Computed properties of Si8C7Ge (Pm)

The starting structure is that of SiC (P6_3mc), with 1/8 of the C replaced by Ge in one ordered arrangement.

How was it computed?
VASP relaxed the cell in PBEsol, with PBE PAW potentials (C, Si, Ge_d), a 520 eV cutoff, Gaussian smearing of 0.1 eV. A copy was also relaxed with the machine-learned potential PET-OMAD-S.

Computing times, on virtual CPUs of a shared server
Method | k-points | One run
PBEsol (VASP) | 6×10×3 | 3.4 min on 2 CPUs
PET-OMAD-S | n/a | under 1 s on 1 CPU
One run is the wall time to compute the 16-atom cell from scratch, at fixed geometry with those k-points, plus any analysis of its bands, orbitals and charges, which differs between methods.

The density of states is a broadened average over interpolated bands, and can be 20% or more from the value at the Fermi level itself. The formation energy's elemental references include diamond-cubic C.

What does the calculation predict?
Property | PBEsol | PET-OMAD-S
Formation energy (eV/atom) | −0.029 | −0.050
Volume per atom (Å³) | 11.38 | 11.39
Bulk modulus (GPa) | n/a | 184
Density of states within 0.4 eV of E_F (states/eV per atom) | 0.09 | n/a

It has no band gap in PBEsol. The tight-binding model GFN1-xTB has no result, as it failed a test of convergence.

What is known of its stability?
At 0 K, PET-OMAD-S finds no imaginary vibration in a supercell of 32 atoms.

Where are the atoms?
The crystal is monoclinic (Pm). Its primitive cell in fractional coordinates:
a, b, c = 5.533, 3.134, 10.499 Å; α, β, γ = 90°, 90.13°, 90°
C 0.8288 0.5 0.7498
C 0.9922 0 0.516
C 0.9955 0 0.984
C 0.3319 0 0.7504
C 0.6695 0 0.2498
C 0.5052 0.5 0.5071
C 0.5078 0.5 0.994
Si 0.8313 0.5 0.9277
Si 0.1644 0.5 0.4695
Si 0.9948 0 0.695
Si 0.9583 0 0.1611
Si 0.3348 0 0.9351
Si 0.6691 0 0.4408
Si 0.5019 0.5 0.6904
Si 0.54 0.5 0.1769
Ge 0.1745 0.5 0.2563